Relaxed structures: Cd2GeAs4

In Cd2GeAs4, one Cd atom in 8 was replaced by Al, Zn or Ga. All runs used one cell of 28 atoms, in which the atoms and the lattice relaxed.

Al substituting for Cd in Cd2GeAs4 (Pnma), 1 in 8, relaxed in r2SCAN:
28
Lattice="7.2741 -0.0239 0.0044 -0.0249 7.4997 0.0213 0.0077 0.0359 12.5954" pbc="T T T"
As 6.601 5.721 0.604
As 4.404 1.815 1.048
Ge 4.158 5.621 1.104
Al 0.67 0.156 1.585
Cd 0.699 3.661 1.637
As 3.143 0.069 2.218
As 3.291 3.63 2.257
As 6.961 0.106 3.958
As 6.916 3.67 4.078
Cd 4.317 0.217 4.646
Cd 4.313 3.576 4.719
As 0.832 1.904 5.227
Ge 0.571 5.653 5.226
As 2.948 5.649 5.784
As 4.355 1.862 6.819
Ge 6.736 1.856 7.309
As 6.463 5.626 7.305
Cd 2.984 3.94 7.928
Cd 2.954 7.306 7.94
As 0.357 3.845 8.5
As 0.341 7.43 8.517
As 3.973 3.851 10.435
As 3.932 7.424 10.423
Cd 6.598 3.912 11.013
Cd 6.543 7.322 10.951
Ge 3.059 1.878 11.597
As 2.808 5.632 11.637
As 0.67 1.833 12.235

Al substituting for Cd in Cd2GeAs4 (Pnma), 1 in 8, relaxed in PBEsol:
28
Lattice="7.1557 -0.0096 0.0106 -0.0098 7.4498 0.019 0.0184 0.032 12.5213" pbc="T T T"
As 6.523 5.687 0.649
As 4.405 1.793 1.018
Ge 4.082 5.587 1.12
Al 0.63 0.229 1.567
Cd 0.678 3.575 1.622
As 3.085 0.109 2.218
As 3.243 3.568 2.248
As 6.826 0.152 3.944
As 6.795 3.623 4.054
Cd 4.221 0.301 4.632
Cd 4.222 3.479 4.704
As 0.883 1.885 5.211
Ge 0.553 5.615 5.174
As 2.945 5.619 5.684
As 4.263 1.853 6.855
Ge 6.66 1.857 7.295
As 6.315 5.603 7.254
Cd 2.978 3.994 7.877
Cd 2.96 7.178 7.89
As 0.382 3.854 8.454
As 0.376 7.343 8.473
As 3.938 3.869 10.368
As 3.908 7.341 10.355
Cd 6.49 7.213 10.902
Cd 6.533 3.976 10.956
Ge 3.044 1.871 11.503
As 2.719 5.602 11.592
As 0.643 1.833 12.091

Zn substituting for Cd in Cd2GeAs4 (Pnma), 1 in 8, relaxed in r2SCAN:
28
Lattice="7.2427 -0.0172 0.0028 -0.0178 7.4705 0.011 0.0048 0.0185 12.6243" pbc="T T T"
As 6.585 5.694 0.553
As 4.396 1.824 1.027
Ge 4.2 5.612 1.068
Zn 0.703 0.129 1.621
Cd 0.676 3.624 1.641
As 3.172 0.058 2.199
As 3.293 3.648 2.224
As 6.967 0.09 3.978
As 6.905 3.662 4.1
Cd 4.337 0.156 4.618
Cd 4.288 3.577 4.693
As 0.817 1.884 5.276
Ge 0.579 5.636 5.25
As 2.934 5.621 5.829
As 4.311 1.847 6.777
Ge 6.667 1.859 7.324
As 6.427 5.603 7.301
Cd 2.944 3.886 7.946
Cd 2.925 7.303 7.955
As 0.317 3.825 8.529
As 0.308 7.405 8.528
As 3.956 3.808 10.441
As 3.904 7.402 10.436
Cd 6.522 7.317 10.988
Cd 6.586 3.864 11.074
Ge 3.013 1.87 11.627
As 2.816 5.594 11.658
As 0.667 1.808 12.271

Zn substituting for Cd in Cd2GeAs4 (Pnma), 1 in 8, relaxed in PBEsol:
28
Lattice="7.1293 -0.0156 0.0057 -0.016 7.4313 0.0119 0.0099 0.02 12.5407" pbc="T T T"
As 6.517 5.674 0.597
As 4.387 1.812 0.997
Ge 4.124 5.585 1.086
Zn 0.679 0.191 1.609
Cd 0.645 3.552 1.623
As 3.115 0.095 2.193
As 3.234 3.595 2.213
As 6.85 0.127 3.95
As 6.784 3.613 4.071
Cd 4.255 0.224 4.596
Cd 4.196 3.491 4.67
Ge 0.559 5.609 5.194
As 0.864 1.877 5.261
As 2.928 5.594 5.738
As 4.211 1.836 6.79
As 6.273 5.573 7.236
Ge 6.581 1.853 7.299
Cd 2.924 3.93 7.892
Cd 2.907 7.193 7.901
As 0.326 3.839 8.481
As 0.32 7.333 8.473
As 3.911 3.827 10.37
As 3.854 7.333 10.365
Cd 6.442 7.211 10.915
Cd 6.511 3.904 11.013
Ge 2.982 1.866 11.53
As 2.718 5.566 11.609
As 0.624 1.796 12.144

Ga substituting for Cd in Cd2GeAs4 (Pnma), 1 in 8, relaxed in r2SCAN:
28
Lattice="7.2789 -0.0268 0.0124 -0.0279 7.4995 0.0247 0.0217 0.0416 12.6216" pbc="T T T"
As 6.605 5.707 0.601
As 4.408 1.826 1.038
Ge 4.168 5.608 1.093
Ga 0.709 0.137 1.609
Cd 0.692 3.656 1.635
As 3.198 0.06 2.225
As 3.287 3.63 2.261
As 6.974 0.103 3.997
As 6.931 3.67 4.098
Cd 4.326 0.22 4.673
Cd 4.321 3.579 4.724
Ge 0.581 5.655 5.246
As 0.833 1.907 5.252
As 2.955 5.648 5.806
As 4.355 1.872 6.839
Ge 6.735 1.854 7.334
As 6.474 5.622 7.326
Cd 2.985 3.948 7.958
Cd 2.955 7.312 7.966
As 0.354 3.843 8.519
As 0.335 7.43 8.537
As 3.94 7.435 10.449
As 3.979 3.864 10.458
Cd 6.612 3.915 11.045
Cd 6.554 7.333 10.992
Ge 3.061 1.888 11.619
As 2.812 5.641 11.662
As 0.679 1.838 12.259

Ga substituting for Cd in Cd2GeAs4 (Pnma), 1 in 8, relaxed in PBEsol:
28
Lattice="7.1686 -0.026 0.016 -0.0269 7.4472 0.0268 0.0278 0.0453 12.5305" pbc="T T T"
As 6.519 5.67 0.64
As 4.403 1.802 1.009
Ge 4.082 5.565 1.11
Ga 0.683 0.196 1.599
Cd 0.665 3.585 1.612
As 3.14 0.091 2.225
As 3.227 3.561 2.253
As 6.844 0.138 3.972
As 6.805 3.618 4.06
Cd 4.237 0.297 4.656
Cd 4.23 3.483 4.703
As 0.881 1.9 5.219
Ge 0.547 5.618 5.193
As 2.939 5.61 5.703
As 4.269 1.862 6.864
Ge 6.666 1.844 7.302
As 6.32 5.577 7.275
Cd 2.976 3.996 7.899
Cd 2.941 7.188 7.903
As 0.378 3.845 8.47
As 0.355 7.347 8.483
As 3.945 3.879 10.382
As 3.898 7.355 10.368
Cd 6.48 7.226 10.92
Cd 6.547 3.959 10.978
Ge 3.038 1.881 11.513
As 2.711 5.606 11.598
As 0.647 1.832 12.113
